Relaxed structures: Sb4S3SeTe2

The amount of I in Sb4S3SeTe2 was varied, by putting it in place of one S atom (site 2 of 3) in cells of 70, 40 and 20 atoms. In each cell the atoms and the lattice relaxed.

Sb4S3SeTe2 (R3m), relaxed in HSE06+D3(BJ):
{"group": "R3m", "cell": {"a": 3.983, "c": 56.023}, "sites": [["S", "3a", 0, 0, 0.6095], ["S", "3a", 0, 0, 0.8971], ["S", "3a", 0, 0, 0.9973], ["Sb", "3a", 0, 0, 0.2073], ["Sb", "3a", 0, 0, 0.2996], ["Sb", "3a", 0, 0, 0.6938], ["Sb", "3a", 0, 0, 0.8007], ["Se", "3a", 0, 0, 0.3883], ["Te", "3a", 0, 0, 0.1021], ["Te", "3a", 0, 0, 0.5043]]}

I substituting for S (site 2 of 3) in Sb4S3SeTe2 (R3m), 4.76% I, relaxed in rVV10:
70
Lattice="8.4854 7.296 -0.027 2.1173 -10.9394 0.0219 0.0255 2.4749 -19.0401" pbc="T T T"
Sb 6.455 -3.58 -17.464
Sb 8.483 -0.025 -17.493
Sb 4.195 0.164 -17.498
Sb 6.307 3.567 -17.514
Sb 2.299 3.682 -17.524
Sb 8.455 7.39 -17.496
Sb 2.133 -3.613 -17.296
Se 4.202 -2.403 -15.958
Se 8.553 4.818 -15.98
Se 2.187 -5.962 -15.947
Se 2.2 1.241 -15.925
Se 6.361 1.316 -15.928
Se 4.222 4.852 -15.941
Se 8.511 -2.387 -15.846
Te 6.369 6.087 -13.304
Te 2.148 -8.461 -13.202
Te 4.246 -4.827 -13.211
Te 2.18 -1.209 -13.221
Te 6.348 -1.135 -13.219
Te 4.208 2.434 -13.201
Te 8.509 2.447 -13.221
Sb 8.546 7.313 -11.576
Sb 6.346 -3.576 -11.521
Sb 6.355 3.631 -11.529
Sb 4.272 -7.298 -11.382
Sb 2.16 -3.585 -11.416
Sb 8.456 0.033 -11.414
Sb 4.245 0.033 -11.292
Te 4.291 -2.397 -9.331
Te 8.573 -2.428 -9.267
Te 2.119 1.208 -9.341
Te 6.347 1.248 -9.348
Te 8.454 4.839 -9.288
Te 6.357 -5.988 -9.247
Te 2.131 -6.045 -9.139
Sb 6.631 -1.322 -7.266
Sb 4.23 2.731 -7.252
Sb 2.149 -8.446 -7.213
Sb 4.235 -4.802 -7.214
Sb 1.875 -1.339 -7.218
Sb 8.478 2.448 -7.235
Sb 6.382 6.097 -7.084
S 8.613 -0.061 -5.959
S 4.279 -7.124 -5.936
S 1.979 -3.687 -5.93
S 6.543 -3.547 -5.835
S 6.232 3.753 -5.842
S 8.494 7.115 -5.841
I 4.259 0.005 -5.356
S 4.053 -2.812 -3.298
S 6.803 1.258 -3.312
S 1.873 1.573 -3.303
S 2.119 -6.071 -3.159
S 6.068 -6.027 -3.234
S 8.675 -2.197 -3.248
S 8.591 4.604 -3.248
Sb 6.705 -0.999 -2.064
Sb 3.883 2.608 -2.051
Sb 2.155 -1.605 -2.03
Sb 2.12 -8.431 -1.885
Sb 4.18 -4.897 -1.899
Sb 8.541 2.411 -1.907
Sb 8.483 -4.877 -1.704
S 10.397 -3.795 -0.155
S 6.593 -3.735 -0.152
S 6.332 3.878 -0.182
S 4.516 -7.447 -0.124
S 2.127 -3.336 -0.126
S 8.203 -0.154 -0.14
S 4.239 -0.002 -0.055

I substituting for S (site 2 of 3) in Sb4S3SeTe2 (R3m), 4.76% I, relaxed in HSE06+D3(BJ):
70
Lattice="8.1898 7.062 0.008 2.0713 -10.6207 0.0108 -0.0331 2.3736 -18.3606" pbc="T T T"
Sb 4.038 0.136 -16.903
Sb 6.017 3.433 -16.903
Sb 2.152 3.534 -16.903
Sb 2.046 -3.528 -16.788
Sb 6.215 -3.525 -16.827
Sb 8.152 -0.085 -16.818
Sb 8.132 7.121 -16.81
Se 2.113 -5.781 -15.429
Se 3.97 -2.355 -15.436
Se 2.09 1.139 -15.352
Se 8.264 4.619 -15.435
Se 6.104 1.27 -15.34
Se 3.986 4.666 -15.349
Se 8.181 -2.346 -15.23
Te 2.07 -8.233 -12.762
Te 4.095 -4.707 -12.751
Te 2.081 -1.199 -12.753
Te 6.093 -1.127 -12.775
Te 8.192 2.353 -12.75
Te 6.134 5.858 -12.817
Te 4.043 2.324 -12.735
Sb 6.133 -3.508 -11.111
Sb 6.101 3.486 -11.08
Sb 8.225 7.053 -11.092
Sb 4.118 -7.108 -11.003
Sb 2.074 -3.5 -11.008
Sb 8.128 0.003 -11.035
Sb 4.077 -0.007 -10.884
Te 6.137 -5.838 -8.952
Te 4.143 -2.356 -9.008
Te 2.015 1.147 -9.005
Te 6.1 1.184 -9.001
Te 8.141 4.657 -8.959
Te 8.259 -2.373 -8.939
Te 2.038 -5.91 -8.826
Sb 2.093 -8.258 -6.995
Sb 4.042 -4.707 -6.987
Sb 1.802 -1.345 -7.005
Sb 6.388 -1.322 -6.989
Sb 8.175 2.27 -6.965
Sb 4.067 2.644 -6.99
Sb 6.126 5.893 -6.841
S 4.088 -6.927 -5.741
S 1.916 -3.647 -5.745
S 8.324 -0.061 -5.74
S 6.373 -3.439 -5.599
S 5.909 3.674 -5.595
S 8.176 6.818 -5.618
I 4.086 0.008 -5.09
S 6.655 1.242 -3.153
S 1.726 1.586 -3.153
S 5.8 -5.839 -3.072
S 3.903 -2.819 -3.145
S 8.442 -2.088 -3.068
S 8.324 4.388 -3.072
S 2.057 -5.889 -2.924
Sb 2.091 -1.548 -1.99
Sb 6.472 -0.966 -1.995
Sb 3.747 2.521 -2.017
Sb 2.053 -8.164 -1.689
Sb 4.03 -4.768 -1.693
Sb 8.272 2.319 -1.692
Sb 8.221 -4.739 -1.614
S 6.067 3.767 -0.164
S 4.462 -7.273 -0.083
S 6.412 -3.618 -0.136
S 2.051 -3.152 -0.083
S 7.863 -0.198 -0.084
S 4.124 0.001 -0.058
S 8.003 6.888 -0.148

I substituting for S (site 2 of 3) in Sb4S3SeTe2 (R3m), 8.33% I, relaxed in rVV10:
40
Lattice="-4.2303 -7.3818 -0.0018 -4.3003 7.4222 -0.0159 -4.3187 2.5068 -19.036" pbc="T T T"
Sb -8.587 0.108 -17.545
Sb -8.664 7.71 -17.513
Sb -10.718 3.744 -17.345
Sb -6.393 3.764 -17.34
Se -8.56 -2.509 -15.894
Se -10.81 1.429 -15.922
Se -6.353 1.373 -15.896
Se -8.619 4.883 -15.923
Te -6.396 -1.241 -13.301
Te -8.552 2.502 -13.281
Te -6.485 6.171 -13.276
Te -4.312 2.483 -13.221
Sb -8.543 0.021 -11.71
Sb -6.435 -3.714 -11.476
Sb -4.278 0.062 -11.475
Sb -6.394 3.676 -11.407
Te -2.171 1.229 -9.366
Te -6.436 1.264 -9.355
Te -4.292 4.94 -9.358
Te -4.286 -2.437 -9.263
Sb -4.276 2.499 -7.594
Sb -6.219 -1.305 -7.173
Sb -8.56 2.715 -7.246
Sb -6.614 6.087 -7.229
S -6.283 -3.581 -5.984
S -4.243 -0.163 -5.957
S -6.59 3.796 -5.99
I -8.575 0.067 -5.306
S -4.293 -2.47 -3.17
S -4.555 4.633 -3.165
S -5.996 1.193 -3.149
S -2.32 1.693 -3.143
Sb -4.578 -4.704 -1.885
Sb -2.067 -1.49 -1.878
Sb -6.179 -1.001 -1.849
Sb -4.309 2.516 -1.806
S -6.119 -3.626 -0.08
S -2.267 -3.357 -0.096
S -4.388 -0.229 -0.1
S -4.342 7.277 -0.079

I substituting for S (site 2 of 3) in Sb4S3SeTe2 (R3m), 8.33% I, relaxed in r2SCAN+D3(BJ):
40
Lattice="-4.1493 -7.28 0.0085 -4.2882 7.3601 -0.0029 -4.2311 2.496 -19.0868" pbc="T T T"
Sb -8.452 0.17 -17.647
Sb -8.571 7.779 -17.564
Sb -10.547 3.784 -17.38
Sb -6.301 3.755 -17.362
Se -8.381 -2.457 -16.018
Se -6.207 1.435 -15.998
Se -10.697 1.53 -16.047
Se -8.466 4.758 -15.977
Te -6.29 -1.218 -13.204
Te -4.223 2.436 -13.155
Te -8.441 2.472 -13.158
Te -6.408 6.085 -13.17
Sb -8.437 0.027 -11.673
Sb -4.233 0.078 -11.455
Sb -6.344 -3.685 -11.426
Sb -6.335 3.647 -11.33
Te -6.301 1.236 -9.393
Te -2.1 1.21 -9.417
Te -4.208 4.864 -9.395
Te -4.164 -2.413 -9.311
Sb -4.174 2.457 -7.759
Sb -8.414 2.717 -7.319
Sb -6.507 6.009 -7.268
Sb -6.041 -1.31 -7.214
S -6.066 -3.544 -6.1
S -4.112 -0.229 -6.05
S -6.506 3.79 -6.077
I -8.596 0.162 -5.335
S -4.259 -2.382 -3.114
S -5.862 1.169 -3.1
S -2.387 1.839 -3.083
S -4.651 4.572 -3.092
Sb -4.583 -4.543 -1.857
Sb -2.046 -1.44 -1.839
Sb -6.071 -0.95 -1.827
Sb -4.325 2.542 -1.737
S -6.006 -3.515 -0.064
S -2.312 -3.222 -0.104
S -4.35 -0.23 -0.111
S -4.336 7.18 -0.083

I substituting for S (site 2 of 3) in Sb4S3SeTe2 (R3m), 16.7% I, spin-polarized, relaxed in rVV10:
20
Lattice="-2.0653 -3.5772 0 -2.064 3.5764 0.0023 -2.0432 1.1797 -39.9569" pbc="T T T"
Sb -4.106 2.371 -38.693
Se -4.103 -0.016 -37.097
Te -2.037 1.176 -34.373
Sb -4.109 2.372 -32.528
Te -4.115 -0.009 -29.825
Sb -2.049 1.183 -27.94
I -4.122 2.38 -25.748
S -4.125 -0.003 -22.847
Sb -2.057 1.188 -21.491
S -2.06 -1.196 -19.716
Sb -4.122 -0.005 -17.961
Se -2.058 1.188 -16.387
Te -2.061 -1.195 -13.589
Sb -4.125 -0.003 -11.755
Te -2.059 1.189 -9.61
Sb -2.059 -1.196 -7.494
S -4.122 -0.005 -6.153
S -2.06 1.189 -3.621
Sb -2.064 -1.193 -2.277
S -4.123 -0.004 -0.464

I substituting for S (site 2 of 3) in Sb4S3SeTe2 (R3m), 16.7% I, spin-polarized, relaxed in r2SCAN+D3(BJ):
20
Lattice="-2.0182 -3.4956 0 -2.0165 3.4946 0.0027 -1.9925 1.1504 -40.3054" pbc="T T T"
Sb -4.002 2.31 -39.108
Se -4 -0.021 -37.551
Te -1.989 1.148 -34.631
Sb -4.015 2.318 -32.811
Te -4.026 -0.006 -30.004
Sb -2.008 1.16 -28.165
I -4.032 2.328 -26.009
S -4.03 -0.004 -22.942
Sb -2.01 1.16 -21.6
S -2.012 -1.169 -19.867
Sb -4.027 -0.005 -18.142
Se -2.01 1.16 -16.601
Te -2.011 -1.169 -13.607
Sb -4.028 -0.005 -11.802
Te -2.009 1.16 -9.706
Sb -2.009 -1.171 -7.644
S -4.025 -0.007 -6.32
S -2.008 1.159 -3.596
Sb -2.01 -1.17 -2.267
S -4.024 -0.007 -0.503
